Crystal record: CaAuCu4 (F-43m)

This crystal was derived from CaAgCu4 (F-43m) by replacing Ag by Au.

Method
Structure relaxed by r2SCAN in our DFT code. Relaxed separately: PBEsol (our DFT code).

Computing times, on virtual CPUs of a shared Intel Xeon server
Method | k-points | One run
r2SCAN (our DFT code) | 10×10×10 | 89 s on 1 CPU
PBEsol (our DFT code) | 10×10×10 | 36 s on 1 CPU
MS2 (GPAW) | 10×10×10 | not given
HSE06 (our DFT code) | 8×8×8 | 91 s on 6 CPUs
HISS+SOC (our DFT code) | 8×8×8 | 4.7 min on 16 CPUs
One run is the wall time to compute the 6-atom cell from scratch, at fixed geometry with those k-points, plus any analysis of its bands, orbitals and charges, which differs between methods.

The plasma energy is the unscreened one, from the bands' slopes on the Fermi surface, which was sampled on a fine grid of its own, and not on the k-mesh. It is not the plasmon's energy, which is shifted by transitions between bands. Among metals that have been measured, Drude fits to optical data mostly come within 10% of such values for simple and noble metals. They are up to about 40% lower for transition metals and their compounds, and lower still for strongly correlated ones. Spin-orbit coupling can matter with Au: in tests on metals with 5d elements, it lowered the plasma energy by 5% typically and 17% at most. The resistivity is only the part that phonons cause in a perfect, ordered crystal, by the Boltzmann equation with harmonic phonons and no thermal expansion. In tests, half of 74 compounds measured 1.1 to 2 times r2SCAN's value, or 1.2 to 2.1 times PBEsol's, in part from their defects. A quarter measured more, carbides often several times as much, and a few about a third less than was computed. Spin-orbit coupling is left out, and can matter with Au: in tests with Ta, W, Re, Ir and Pt, leaving it out put the resistivity 4 to 36% low.

Structure
The crystal is cubic (F-43m). Its primitive cell in POSCAR format:
CaAuCu4
1.0
0 3.5424 3.5424
3.5424 0 3.5424
3.5424 3.5424 0
Ca Cu Au
1 4 1
Direct
0 0 0
0.3758 0.8726 0.3758
0.3758 0.3758 0.8726
0.3758 0.3758 0.3758
0.8726 0.3758 0.3758
0.75 0.75 0.75

Stability
At 0 K, r2SCAN finds no imaginary vibration in a supercell of 48 atoms.

Properties
Property | Method and value
Formation energy (eV/atom) | r2SCAN gives −0.207, PBEsol gives −0.203
Volume per atom (Å³) | r2SCAN gives 14.82, PBEsol gives 14.50
Resistivity from phonons at 300 K (mean over directions), in μΩ cm | r2SCAN gives 12.4, PBEsol gives 11.8
Drude plasma energy (mean over directions), in eV | r2SCAN gives 5.25, PBEsol gives 5.12

It has no band gap in r2SCAN. It has none in HSE06 or HISS+SOC either.